Relaxed structures: Fe3PtNi2

Films of Fe3PtNi2 with (110) faces were cut to different thicknesses. Each has the bulk's composition, and bare surfaces. Indices refer to the conventional cell of the ordered crystal (P4/mmm). The in-plane lattice was held at the bulk's, and all atoms relaxed.

Fe3PtNi2 (P4/mmm), spin-polarized, relaxed in r2SCAN:
{"group": "P4/mmm", "cell": {"a": 2.618, "c": 10.663}, "sites": [["Fe", "1a", 0, 0, 0], ["Fe", "2g", 0, 0, 0.3178], ["Ni", "2h", 0.5, 0.5, 0.1579], ["Pt", "1d", 0.5, 0.5, 0.5]]}

Fe3PtNi2 (P4/mmm), spin-polarized, relaxed in PBEsol:
{"group": "P4/mmm", "cell": {"a": 2.578, "c": 10.614}, "sites": [["Fe", "1a", 0, 0, 0], ["Fe", "2g", 0, 0, 0.3182], ["Ni", "2h", 0.5, 0.5, 0.159], ["Pt", "1d", 0.5, 0.5, 0.5]]}

The (110) surface of Fe3PtNi2 (P4/mmm), 3.6 Å film, spin-polarized, relaxed in r2SCAN:
12
Lattice="10.6646 0 0 0 3.7013 0 0 0 14.8229" pbc="T T F"
Fe 0 1.851 6.383
Pt 5.332 0 6.454
Fe 3.383 1.851 6.549
Fe 7.282 1.851 6.549
Ni 1.587 0 6.629
Ni 9.077 0 6.629
Ni 1.587 1.851 8.194
Ni 9.077 1.851 8.194
Fe 3.383 0 8.274
Fe 7.282 0 8.274
Fe 0 0 8.44
Pt 5.332 1.851 8.369

The (110) surface of Fe3PtNi2 (P4/mmm), 3.6 Å film, spin-polarized, relaxed in PBEsol:
12
Lattice="10.6141 0 0 0 3.6457 0 0 0 14.8229" pbc="T T F"
Pt 5.307 0 6.447
Ni 1.719 0 6.623
Ni 8.895 0 6.623
Fe 0 1.823 6.581
Fe 3.426 1.823 6.565
Fe 7.188 1.823 6.565
Fe 0 0 8.242
Ni 1.719 1.823 8.2
Ni 8.895 1.823 8.2
Fe 3.426 0 8.258
Fe 7.188 0 8.258
Pt 5.307 1.823 8.376

The (110) surface of Fe3PtNi2 (P4/mmm), 5.5 Å film, spin-polarized, relaxed in r2SCAN:
18
Lattice="10.6646 0 0 0 3.7013 0 0 0 16.6457" pbc="T T F"
Fe 0 1.851 6.322
Pt 5.332 0 6.393
Fe 3.297 1.851 6.53
Fe 7.367 1.851 6.53
Ni 1.646 0 6.631
Ni 9.019 0 6.631
Fe 0 0 8.323
Fe 3.427 0 8.323
Fe 7.238 0 8.323
Ni 1.586 1.851 8.323
Pt 5.332 1.851 8.323
Ni 9.079 1.851 8.323
Ni 1.646 0 10.015
Ni 9.019 0 10.015
Fe 3.297 1.851 10.116
Fe 7.367 1.851 10.116
Pt 5.332 0 10.252
Fe 0 1.851 10.324

The (110) surface of Fe3PtNi2 (P4/mmm), 5.5 Å film, spin-polarized, relaxed in PBEsol:
18
Lattice="10.6141 0 0 0 3.6457 0 0 0 16.6457" pbc="T T F"
Pt 5.307 0 6.391
Fe 3.366 1.823 6.537
Fe 7.248 1.823 6.537
Fe 0 1.823 6.595
Ni 1.712 0 6.654
Ni 8.902 0 6.654
Fe 0 0 8.323
Fe 3.442 0 8.323
Fe 7.172 0 8.323
Ni 1.72 1.823 8.323
Pt 5.307 1.823 8.323
Ni 8.894 1.823 8.323
Ni 1.712 0 9.991
Ni 8.902 0 9.991
Fe 0 1.823 10.051
Fe 3.366 1.823 10.109
Fe 7.248 1.823 10.109
Pt 5.307 0 10.255

The (110) surface of Fe3PtNi2 (P4/mmm), 7.3 Å film, spin-polarized, relaxed in r2SCAN:
24
Lattice="10.6646 0 0 0 3.7013 0 0 0 18.4686" pbc="T T F"
Pt 5.332 0 6.332
Fe 0 1.851 6.489
Fe 3.291 1.851 6.457
Fe 7.373 1.851 6.457
Ni 1.668 0 6.656
Ni 8.996 0 6.656
Pt 5.332 1.851 8.236
Fe 3.443 0 8.299
Fe 7.221 0 8.299
Ni 1.721 1.851 8.341
Ni 8.943 1.851 8.341
Fe 0 0 8.361
Ni 1.721 0 10.127
Ni 8.943 0 10.127
Fe 0 1.851 10.108
Pt 5.332 0 10.232
Fe 3.443 1.851 10.17
Fe 7.221 1.851 10.17
Ni 1.668 1.851 11.813
Ni 8.996 1.851 11.813
Fe 0 0 11.98
Fe 3.291 0 12.012
Fe 7.373 0 12.012
Pt 5.332 1.851 12.137

The (110) surface of Fe3PtNi2 (P4/mmm), 7.3 Å film, spin-polarized, relaxed in PBEsol:
24
Lattice="10.6141 0 0 0 3.6457 0 0 0 18.4686" pbc="T T F"
Pt 5.307 0 6.372
Fe 3.332 1.823 6.549
Fe 7.283 1.823 6.549
Ni 1.675 0 6.696
Ni 8.939 0 6.696
Fe 0 1.823 6.659
Fe 3.431 0 8.301
Fe 7.183 0 8.301
Pt 5.307 1.823 8.264
Fe 0 0 8.38
Ni 1.734 1.823 8.372
Ni 8.88 1.823 8.372
Ni 1.734 0 10.096
Ni 8.88 0 10.096
Fe 0 1.823 10.089
Pt 5.307 0 10.204
Fe 3.431 1.823 10.168
Fe 7.183 1.823 10.168
Fe 0 0 11.81
Ni 1.675 1.823 11.772
Ni 8.939 1.823 11.772
Fe 3.332 0 11.92
Fe 7.283 0 11.92
Pt 5.307 1.823 12.096
